Relaxed structures: ZrPt3

Biaxial strain was applied to ZrPt3 in the (001) plane. Positive strain is tensile. The atoms and the rest of the lattice relaxed, so that the only stress is the imposed one.

ZrPt3 (Pm-3m), relaxed in MS-B86bl (VASP):
{"group": "Pm-3m", "cell": {"a": 4.002}, "sites": [["Pt", "3c", 0, 0.5, 0.5], ["Zr", "1a", 0, 0, 0]]}

ZrPt3 (Pm-3m), -1.5% biaxial strain in the (001) plane, relaxed in r2SCAN (our DFT code):
{"group": "P4/mmm", "cell": {"a": 3.962, "c": 4.081}, "sites": [["Pt", "1c", 0.5, 0.5, 0], ["Pt", "2e", 0, 0.5, 0.5], ["Zr", "1a", 0, 0, 0]]}

ZrPt3 (Pm-3m), -1.5% biaxial strain in the (001) plane, relaxed in PBEsol (our DFT code):
{"group": "P4/mmm", "cell": {"a": 3.937, "c": 4.056}, "sites": [["Pt", "1c", 0.5, 0.5, 0], ["Pt", "2e", 0, 0.5, 0.5], ["Zr", "1a", 0, 0, 0]]}

ZrPt3 (Pm-3m), -1.5% biaxial strain in the (001) plane, relaxed in LDA (GPAW):
{"group": "P4/mmm", "cell": {"a": 3.906, "c": 4.024}, "sites": [["Pt", "1c", 0.5, 0.5, 0], ["Pt", "2e", 0, 0.5, 0.5], ["Zr", "1a", 0, 0, 0]]}

ZrPt3 (Pm-3m), -1.5% biaxial strain in the (001) plane, relaxed in MS-B86bl (VASP):
{"group": "P4/mmm", "cell": {"a": 3.942, "c": 4.059}, "sites": [["Pt", "1c", 0.5, 0.5, 0], ["Pt", "2e", 0, 0.5, 0.5], ["Zr", "1a", 0, 0, 0]]}

ZrPt3 (Pm-3m), -1.5% biaxial strain in the (001) plane, relaxed in r2SCAN+rVV10 (VASP):
{"group": "P4/mmm", "cell": {"a": 3.955, "c": 4.075}, "sites": [["Pt", "1c", 0.5, 0.5, 0], ["Pt", "2e", 0, 0.5, 0.5], ["Zr", "1a", 0, 0, 0]]}

ZrPt3 (Pm-3m), -1.5% biaxial strain in the (001) plane, relaxed in HSE06 (our DFT code):
{"group": "P4/mmm", "cell": {"a": 3.949, "c": 4.071}, "sites": [["Pt", "1c", 0.5, 0.5, 0], ["Pt", "2e", 0, 0.5, 0.5], ["Zr", "1a", 0, 0, 0]]}

ZrPt3 (Pm-3m), -0.75% biaxial strain in the (001) plane, relaxed in r2SCAN (our DFT code):
{"group": "P4/mmm", "cell": {"a": 3.992, "c": 4.052}, "sites": [["Pt", "1c", 0.5, 0.5, 0], ["Pt", "2e", 0, 0.5, 0.5], ["Zr", "1a", 0, 0, 0]]}

ZrPt3 (Pm-3m), -0.75% biaxial strain in the (001) plane, relaxed in PBEsol (our DFT code):
{"group": "P4/mmm", "cell": {"a": 3.967, "c": 4.027}, "sites": [["Pt", "1c", 0.5, 0.5, 0], ["Pt", "2e", 0, 0.5, 0.5], ["Zr", "1a", 0, 0, 0]]}

ZrPt3 (Pm-3m), -0.75% biaxial strain in the (001) plane, relaxed in LDA (GPAW):
{"group": "P4/mmm", "cell": {"a": 3.936, "c": 3.995}, "sites": [["Pt", "1c", 0.5, 0.5, 0], ["Pt", "2e", 0, 0.5, 0.5], ["Zr", "1a", 0, 0, 0]]}

ZrPt3 (Pm-3m), -0.75% biaxial strain in the (001) plane, relaxed in MS-B86bl (VASP):
{"group": "P4/mmm", "cell": {"a": 3.972, "c": 4.031}, "sites": [["Pt", "1c", 0.5, 0.5, 0], ["Pt", "2e", 0, 0.5, 0.5], ["Zr", "1a", 0, 0, 0]]}

ZrPt3 (Pm-3m), -0.75% biaxial strain in the (001) plane, relaxed in r2SCAN+rVV10 (VASP):
{"group": "P4/mmm", "cell": {"a": 3.985, "c": 4.045}, "sites": [["Pt", "1c", 0.5, 0.5, 0], ["Pt", "2e", 0, 0.5, 0.5], ["Zr", "1a", 0, 0, 0]]}

ZrPt3 (Pm-3m), -0.75% biaxial strain in the (001) plane, relaxed in HSE06 (our DFT code):
{"group": "P4/mmm", "cell": {"a": 3.979, "c": 4.04}, "sites": [["Pt", "1c", 0.5, 0.5, 0], ["Pt", "2e", 0, 0.5, 0.5], ["Zr", "1a", 0, 0, 0]]}

ZrPt3 (Pm-3m), +0.75% biaxial strain in the (001) plane, relaxed in r2SCAN (our DFT code):
{"group": "P4/mmm", "cell": {"a": 4.052, "c": 3.992}, "sites": [["Pt", "1c", 0.5, 0.5, 0], ["Pt", "2e", 0, 0.5, 0.5], ["Zr", "1a", 0, 0, 0]]}

ZrPt3 (Pm-3m), +0.75% biaxial strain in the (001) plane, relaxed in PBEsol (our DFT code):
{"group": "P4/mmm", "cell": {"a": 4.027, "c": 3.967}, "sites": [["Pt", "1c", 0.5, 0.5, 0], ["Pt", "2e", 0, 0.5, 0.5], ["Zr", "1a", 0, 0, 0]]}

ZrPt3 (Pm-3m), +0.75% biaxial strain in the (001) plane, relaxed in LDA (GPAW):
{"group": "P4/mmm", "cell": {"a": 3.995, "c": 3.935}, "sites": [["Pt", "1c", 0.5, 0.5, 0], ["Pt", "2e", 0, 0.5, 0.5], ["Zr", "1a", 0, 0, 0]]}

ZrPt3 (Pm-3m), +0.75% biaxial strain in the (001) plane, relaxed in MS-B86bl (VASP):
{"group": "P4/mmm", "cell": {"a": 4.032, "c": 3.973}, "sites": [["Pt", "1c", 0.5, 0.5, 0], ["Pt", "2e", 0, 0.5, 0.5], ["Zr", "1a", 0, 0, 0]]}

ZrPt3 (Pm-3m), +0.75% biaxial strain in the (001) plane, relaxed in r2SCAN+rVV10 (VASP):
{"group": "P4/mmm", "cell": {"a": 4.045, "c": 3.985}, "sites": [["Pt", "1c", 0.5, 0.5, 0], ["Pt", "2e", 0, 0.5, 0.5], ["Zr", "1a", 0, 0, 0]]}

ZrPt3 (Pm-3m), +0.75% biaxial strain in the (001) plane, relaxed in HSE06 (our DFT code):
{"group": "P4/mmm", "cell": {"a": 4.039, "c": 3.979}, "sites": [["Pt", "1c", 0.5, 0.5, 0], ["Pt", "2e", 0, 0.5, 0.5], ["Zr", "1a", 0, 0, 0]]}

ZrPt3 (Pm-3m), +1.5% biaxial strain in the (001) plane, relaxed in r2SCAN (our DFT code):
{"group": "P4/mmm", "cell": {"a": 4.082, "c": 3.961}, "sites": [["Pt", "1c", 0.5, 0.5, 0], ["Pt", "2e", 0, 0.5, 0.5], ["Zr", "1a", 0, 0, 0]]}

ZrPt3 (Pm-3m), +1.5% biaxial strain in the (001) plane, relaxed in PBEsol (our DFT code):
{"group": "P4/mmm", "cell": {"a": 4.057, "c": 3.936}, "sites": [["Pt", "1c", 0.5, 0.5, 0], ["Pt", "2e", 0, 0.5, 0.5], ["Zr", "1a", 0, 0, 0]]}

ZrPt3 (Pm-3m), +1.5% biaxial strain in the (001) plane, relaxed in LDA (GPAW):
{"group": "P4/mmm", "cell": {"a": 4.025, "c": 3.904}, "sites": [["Pt", "1c", 0.5, 0.5, 0], ["Pt", "2e", 0, 0.5, 0.5], ["Zr", "1a", 0, 0, 0]]}

ZrPt3 (Pm-3m), +1.5% biaxial strain in the (001) plane, relaxed in MS-B86bl (VASP):
{"group": "P4/mmm", "cell": {"a": 4.062, "c": 3.943}, "sites": [["Pt", "1c", 0.5, 0.5, 0], ["Pt", "2e", 0, 0.5, 0.5], ["Zr", "1a", 0, 0, 0]]}

ZrPt3 (Pm-3m), +1.5% biaxial strain in the (001) plane, relaxed in r2SCAN+rVV10 (VASP):
{"group": "P4/mmm", "cell": {"a": 4.075, "c": 3.954}, "sites": [["Pt", "1c", 0.5, 0.5, 0], ["Pt", "2e", 0, 0.5, 0.5], ["Zr", "1a", 0, 0, 0]]}

ZrPt3 (Pm-3m), +1.5% biaxial strain in the (001) plane, relaxed in HSE06 (our DFT code):
{"group": "P4/mmm", "cell": {"a": 4.069, "c": 3.949}, "sites": [["Pt", "1c", 0.5, 0.5, 0], ["Pt", "2e", 0, 0.5, 0.5], ["Zr", "1a", 0, 0, 0]]}

ZrPt3 (Pm-3m), +1.5% biaxial strain in the (001) plane, other dimensions held, relaxed in r2SCAN (our DFT code):
{"group": "P4/mmm", "cell": {"a": 4.082, "c": 4.022}, "sites": [["Pt", "1c", 0.5, 0.5, 0], ["Pt", "2e", 0, 0.5, 0.5], ["Zr", "1a", 0, 0, 0]]}

ZrPt3 (Pm-3m), +1.5% biaxial strain in the (001) plane, other dimensions held, relaxed in PBEsol (our DFT code):
{"group": "P4/mmm", "cell": {"a": 4.057, "c": 3.997}, "sites": [["Pt", "1c", 0.5, 0.5, 0], ["Pt", "2e", 0, 0.5, 0.5], ["Zr", "1a", 0, 0, 0]]}

ZrPt3 (Pm-3m), +1.5% biaxial strain in the (001) plane, other dimensions held, relaxed in LDA (GPAW):
{"group": "P4/mmm", "cell": {"a": 4.025, "c": 3.965}, "sites": [["Pt", "1c", 0.5, 0.5, 0], ["Pt", "2e", 0, 0.5, 0.5], ["Zr", "1a", 0, 0, 0]]}

ZrPt3 (Pm-3m), +1.5% biaxial strain in the (001) plane, other dimensions held, relaxed in MS-B86bl (VASP):
{"group": "P4/mmm", "cell": {"a": 4.062, "c": 4.002}, "sites": [["Pt", "1c", 0.5, 0.5, 0], ["Pt", "2e", 0, 0.5, 0.5], ["Zr", "1a", 0, 0, 0]]}

ZrPt3 (Pm-3m), +1.5% biaxial strain in the (001) plane, other dimensions held, relaxed in r2SCAN+rVV10 (VASP):
{"group": "P4/mmm", "cell": {"a": 4.075, "c": 4.015}, "sites": [["Pt", "1c", 0.5, 0.5, 0], ["Pt", "2e", 0, 0.5, 0.5], ["Zr", "1a", 0, 0, 0]]}

ZrPt3 (Pm-3m), +1.5% biaxial strain in the (001) plane, other dimensions held, relaxed in HSE06 (our DFT code):
{"group": "P4/mmm", "cell": {"a": 4.069, "c": 4.009}, "sites": [["Pt", "1c", 0.5, 0.5, 0], ["Pt", "2e", 0, 0.5, 0.5], ["Zr", "1a", 0, 0, 0]]}
